Crystal record: TiCu6Al5 (Cmmm)

TiCu6Al5 was modelled from TaRu6Al5 (Cmmm) by replacing Ru by Cu, then replacing Ta by Ti.

How was it computed?
We optimised the atoms and lattice with plane-wave r2SCAN, keeping the symmetry. For comparison we relaxed it with the hybrid HSE06, PBEsol and the machine-learned potential PET-MAD-S 1.6.

Computing times, on virtual CPUs of a shared AMD EPYC server
Method | k-points | One run
r2SCAN | 8×8×5 | 75 s on 1 CPU
PBEsol | 8×8×5 | 58 s on 1 CPU
r2SCAN+rVV10+SOC | 8×8×5 | 93 s on 2 CPUs
HSE06 | 8×8×5 | 64 s on 8 CPUs
PET-MAD-S 1.6 | n/a | under 1 s on 1 CPU
One run is the wall time to compute the 12-atom cell from scratch, at fixed geometry with those k-points, plus any analysis of its bands, orbitals and charges, which differs between methods.

HSE06 tends to make a metal's bands too wide and its moments too large, so a GGA is often nearer to measurement. The density of states is a broadened average over interpolated bands, and can be 20% or more from the value at the Fermi level itself.

Where are the atoms?
The crystal is orthorhombic (Cmmm). Its primitive cell in extended XYZ format, in Å:
12
Lattice="5.2133 3.8199 0 -6.4629 0.0284 0 0 0 6.3649" pbc="T T T"
Al 0 0 3.182
Al 1.252 2.533 0
Al -2.501 1.315 0
Al 1.36 2.569 3.182
Al -2.61 1.28 3.182
Cu -0.625 1.924 1.724
Cu -0.625 1.924 4.641
Cu 3.223 3.174 1.567
Cu -4.473 0.675 4.798
Cu -4.473 0.675 1.567
Cu 3.223 3.174 4.798
Ti 0 0 0

What is known of its stability?
At 0 K, PBEsol finds it unstable against strain.

What does the calculation predict?
Method | Formation energy (eV/atom) | Volume per atom (Å³) | Density of states within 0.4 eV of E_F (states/eV per atom) | Highest phonon at Γ (cm⁻¹)
r2SCAN | −0.212 | 13.17 | 0.41 | n/a
HSE06 | −0.182 | 13.48 | 0.35 | n/a
PBEsol | −0.206 | 13.11 | 0.43 | 345
PET-MAD-S 1.6 | −0.215 | 13.18 | n/a | 355

It has no band gap in r2SCAN, and the states at the Fermi level are mainly Ti d and Al p. It has none in HSE06 either.